Monoclinic IrCo2 from first principles

The starting structure is that of Co (P6_3/mmc), with 1/3 of the Co replaced by Ir in one ordered arrangement.

Method
We optimised the atoms and lattice with plane-wave PBE in VASP, keeping the symmetry. For comparison we relaxed it with the machine-learned potential MACE-MPA-0.

Computing times, on virtual CPUs of a shared server
Method | k-points | One run
PBE (VASP) | 10×10×9 | 2.4 min on 6 CPUs
MACE-MPA-0 | n/a | under 1 s on 1 CPU
One run is the wall time to compute the 6-atom cell from scratch, at fixed geometry with those k-points, plus any analysis of its bands, orbitals and charges, which differs between methods.

The density of states is a broadened average over interpolated bands, and can be 20% or more from the value at the Fermi level itself. Bulk IrCo2 was computed with parallel spins. At its relaxed geometry under PBE, the lower of two antiparallel starts ends about 40 meV per magnetic atom higher, and no other order was tried.

Properties
Formation energy (eV/atom): PBE gives 0.014, MACE-MPA-0 gives 0.015
Spin moment per atom (μB): PBE gives 1.13
Volume per atom (Å³): PBE gives 12.19, MACE-MPA-0 gives 12.19
Bulk modulus (GPa): MACE-MPA-0 gives 239
Density of states at E_F (states/eV per atom): PBE gives 1.32

It has no band gap in PBE, and the states at the Fermi level are mainly Co d and Ir d. In Quantum ESPRESSO, PBE gives a spin moment per atom of 1.23 μB and a density of states at E_F of 1.19 states/eV per atom.

Stability
At 0 K, MACE-MPA-0 finds no imaginary vibration in a supercell of 48 atoms.

Structure
The crystal is monoclinic (C2/c). Its primitive cell in POSCAR format:
IrCo2
1.0
2.2222 -3.9019 0.0003
4.4903 0.0006 0.0003
-2.2381 1.3008 4.1742
Co Ir
4 2
Direct
0.9176 0.7509 0.2492
0.7509 0.9176 0.7492
0.2491 0.0824 0.2508
0.0824 0.2491 0.7508
0.4101 0.5899 0.75
0.5899 0.4101 0.25